Relaxed structures: In7P4As2Sb

In In7P4As2Sb, one In atom in 14 (site 6 of 7) was replaced by Mg, Cd or Sn. All runs used one cell of 28 atoms, in which the atoms and the lattice relaxed.

In7P4As2Sb (Imm2), relaxed in r2SCAN:
{"group": "Imm2", "cell": {"a": 4.283, "b": 4.283, "c": 42.378}, "sites": [["As", "2a", 0, 0, 0.0357], ["As", "2a", 0, 0, 0.8952], ["In", "2b", 0, 0.5, 0.1397], ["In", "2b", 0, 0.5, 0.2908], ["In", "2b", 0, 0.5, 0.4314], ["In", "2b", 0, 0.5, 0.5719], ["In", "2b", 0, 0.5, 0.7078], ["In", "2b", 0, 0.5, 0.859], ["In", "2b", 0, 0.5, 0.9994], ["P", "2a", 0, 0, 0.1737], ["P", "2a", 0, 0, 0.3249], ["P", "2a", 0, 0, 0.4654], ["P", "2a", 0, 0, 0.6058], ["Sb", "2a", 0, 0, 0.7493]]}

In7P4As2Sb (Imm2), relaxed in PBEsol:
{"group": "Imm2", "cell": {"a": 4.263, "b": 4.263, "c": 42.201}, "sites": [["As", "2b", 0, 0.5, 0.0357], ["As", "2b", 0, 0.5, 0.8952], ["In", "2a", 0, 0, 0.1398], ["In", "2a", 0, 0, 0.2908], ["In", "2a", 0, 0, 0.4315], ["In", "2a", 0, 0, 0.572], ["In", "2a", 0, 0, 0.7077], ["In", "2a", 0, 0, 0.8589], ["In", "2a", 0, 0, 0.9994], ["P", "2b", 0, 0.5, 0.1737], ["P", "2b", 0, 0.5, 0.3248], ["P", "2b", 0, 0.5, 0.4654], ["P", "2b", 0, 0.5, 0.6059], ["Sb", "2b", 0, 0.5, 0.7492]]}

In7P4As2Sb (Imm2), relaxed in HSE06:
{"group": "Imm2", "cell": {"a": 4.278, "b": 4.278, "c": 42.364}, "sites": [["As", "2a", 0, 0, 0.0357], ["As", "2a", 0, 0, 0.8951], ["In", "2b", 0, 0.5, 0.1398], ["In", "2b", 0, 0.5, 0.2907], ["In", "2b", 0, 0.5, 0.4314], ["In", "2b", 0, 0.5, 0.572], ["In", "2b", 0, 0.5, 0.7078], ["In", "2b", 0, 0.5, 0.8589], ["In", "2b", 0, 0.5, 0.9994], ["P", "2a", 0, 0, 0.1738], ["P", "2a", 0, 0, 0.3248], ["P", "2a", 0, 0, 0.4654], ["P", "2a", 0, 0, 0.6059], ["Sb", "2a", 0, 0, 0.7493]]}

Mg substituting for In (site 6 of 7) in In7P4As2Sb (Imm2), 1 in 14, relaxed in r2SCAN:
28
Lattice="-4.2411 4.2564 0 -4.2411 -4.2564 0 2.1205 2.1282 21.4305" pbc="T T T"
In -4.241 0 0.012
As -6.369 0 1.536
As -2.113 0 1.536
In -2.121 -2.128 3.117
In -2.121 2.128 3.117
P -4.241 -2.146 4.543
P -4.241 2.146 4.543
In -4.241 0 5.924
Mg 0 0 5.952
P -6.367 0 7.402
P -2.116 0 7.402
In -2.121 -2.128 8.785
In -2.121 2.128 8.785
Sb -4.241 2.136 10.679
Sb 0 2.12 10.679
In -4.241 0 12.486
In 0 0 12.501
P -2.124 0 13.944
P -2.117 4.256 13.944
In -2.121 -2.128 15.417
In -2.121 2.128 15.419
As -4.242 2.129 16.957
As 0.001 2.127 16.957
In -4.241 0 18.521
In 0 0 18.523
P -2.121 0.004 19.961
P -2.12 4.253 19.961
In 2.121 2.128 21.426

Mg substituting for In (site 6 of 7) in In7P4As2Sb (Imm2), 1 in 14, relaxed in PBEsol:
28
Lattice="-4.2207 4.2365 0 -4.2206 -4.2364 0 2.1103 2.1182 21.3386" pbc="T T T"
In -4.221 0 0.011
As -6.34 0 1.532
As -2.102 0 1.532
In -2.11 -2.118 3.106
In -2.11 2.118 3.106
P -4.221 -2.134 4.526
P -4.221 2.135 4.526
In -4.221 0 5.903
Mg 0 0 5.93
P -6.334 0 7.371
P -2.107 0 7.371
In -2.11 -2.118 8.751
In -2.11 2.118 8.751
Sb -4.221 2.128 10.632
Sb 0 2.109 10.632
In -4.221 0 12.429
In 0 0 12.447
P -2.115 0.001 13.882
P -2.106 4.236 13.882
In -2.11 -2.118 15.344
In -2.11 2.118 15.347
As -4.222 2.12 16.883
As 0.001 2.117 16.883
In -4.221 0 18.441
In 0 0 18.444
P -2.111 0.005 19.876
P -2.11 4.232 19.876
In -2.11 -2.118 21.33

Cd substituting for In (site 6 of 7) in In7P4As2Sb (Imm2), 1 in 14, relaxed in r2SCAN:
28
Lattice="-4.2448 4.2633 0 -4.2449 -4.2635 0 2.1225 2.1317 21.433" pbc="T T T"
In -4.245 0 0.002
As -6.378 0 1.525
As -2.112 0 1.525
In -2.122 -2.132 3.098
In -2.122 2.132 3.097
P -4.245 -2.127 4.523
P -4.245 2.127 4.523
In -4.245 0 5.938
Cd 0 0 5.947
P -6.357 0 7.428
P -2.133 0 7.428
In -2.122 -2.132 8.813
In -2.122 2.132 8.813
Sb -4.245 2.144 10.694
Sb 0 2.119 10.694
In -4.245 0 12.487
In 0 0 12.512
P -2.128 0.001 13.951
P -2.117 4.263 13.951
In -2.122 -2.132 15.418
In -2.122 2.132 15.42
As -4.246 2.133 16.958
As 0.001 2.13 16.958
In -4.245 0 18.515
In 0 0 18.518
P -2.123 0.005 19.957
P -2.122 4.258 19.957
In -2.122 -2.132 21.413

Cd substituting for In (site 6 of 7) in In7P4As2Sb (Imm2), 1 in 14, relaxed in PBEsol:
28
Lattice="-4.2219 4.241 0 -4.222 -4.241 0 2.111 2.1205 21.3341" pbc="T T T"
In -4.222 0 0.003
As -6.343 0 1.527
As -2.101 0 1.527
In -2.111 -2.121 3.093
In -2.111 2.12 3.093
P -4.222 -2.126 4.515
P -4.222 2.126 4.515
In -4.222 0 5.913
Cd 0 0 5.925
P -6.332 0 7.382
P -2.112 0 7.382
In -2.111 -2.121 8.767
In -2.111 2.12 8.767
Sb -4.222 2.134 10.637
Sb 0 2.107 10.637
In -4.222 0 12.423
In 0 0 12.451
P -2.118 0.001 13.881
P -2.104 4.24 13.881
In -2.111 -2.121 15.339
In -2.111 2.12 15.342
As -4.223 2.122 16.879
As 0.001 2.119 16.879
In -4.222 0 18.431
In 0 0 18.435
P -2.112 0.005 19.869
P -2.11 4.236 19.869
In -2.111 -2.121 21.316

Sn substituting for In (site 6 of 7) in In7P4As2Sb (Imm2), 1 in 14, relaxed in r2SCAN:
28
Lattice="-4.3049 4.3085 0 -4.3046 -4.3083 0 2.1523 2.1541 21.1723" pbc="T T T"
As -6.454 0 1.499
As -2.156 0 1.499
In -2.152 -2.154 3.016
In -2.152 2.154 3.016
P -4.304 -2.148 4.476
P -4.305 2.148 4.476
In -4.305 0 5.917
Sn 0 0 5.921
P -6.447 0 7.361
P -2.163 0 7.361
In -2.152 -2.154 8.819
In -2.152 2.154 8.82
Sb -4.305 -2.149 10.568
Sb -4.305 2.15 10.568
In -4.305 0 12.336
In 0 0 12.328
P -2.15 0 13.765
P -2.155 4.308 13.765
In -2.152 -2.154 15.205
In -2.152 2.154 15.205
As -4.305 2.154 16.736
As 0 2.154 16.736
In -4.305 0 18.263
In 0 0 18.263
P -2.152 -0.001 19.704
P -2.153 4.31 19.704
In -2.152 -2.154 21.131
In -2.152 2.154 21.126

Sn substituting for In (site 6 of 7) in In7P4As2Sb (Imm2), 1 in 14, relaxed in PBEsol:
28
Lattice="-4.2823 4.288 0 -4.2823 -4.288 0 2.1411 2.144 21.0871" pbc="T T T"
As -6.419 0 1.493
As -2.146 0 1.493
In -2.141 -2.144 3.007
In -2.141 2.144 3.008
P -4.282 -2.137 4.46
P -4.283 2.137 4.46
In -4.282 0 5.896
Sn 0 0 5.897
P -6.414 0 7.335
P -2.15 0 7.335
In -2.141 -2.144 8.783
In -2.141 2.144 8.783
Sb -4.282 -2.137 10.527
Sb -4.282 2.137 10.527
In -4.282 0 12.289
In 0 0 12.277
P -2.138 0 13.707
P -2.145 4.288 13.707
In -2.141 -2.144 15.14
In -2.141 2.144 15.139
As -4.282 2.144 16.667
As 0 2.144 16.667
In -4.282 0 18.191
In 0 0 18.19
P -2.141 -0.002 19.624
P -2.142 4.29 19.624
In -2.141 -2.144 21.045
In -2.141 2.144 21.037

Sn substituting for In (site 6 of 7) in In7P4As2Sb (Imm2), 1 in 14, relaxed in HSE06:
28
Lattice="-4.2996 4.3038 0 -4.2994 -4.3036 0 2.1497 2.1518 21.1745" pbc="T T T"
As -6.446 0 1.5
As -2.153 0 1.5
In -2.15 -2.152 3.021
In -2.15 2.152 3.021
P -4.299 -2.147 4.482
P -4.3 2.147 4.482
In -4.299 0 5.923
Sn 0 0 5.925
P -6.442 0 7.365
P -2.157 0 7.365
In -2.15 -2.152 8.823
In -2.15 2.152 8.823
Sb -4.299 -2.147 10.569
Sb -4.3 2.147 10.569
In -4.299 0 12.333
In 0 0 12.325
P -2.147 0 13.762
P -2.152 4.304 13.762
In -2.15 -2.152 15.202
In -2.15 2.152 15.202
As -4.3 2.152 16.735
As 0 2.152 16.735
In -4.299 0 18.263
In 0 0 18.263
P -2.149 -0.001 19.704
P -2.15 4.305 19.704
In -2.15 -2.152 21.132
In -2.15 2.152 21.128
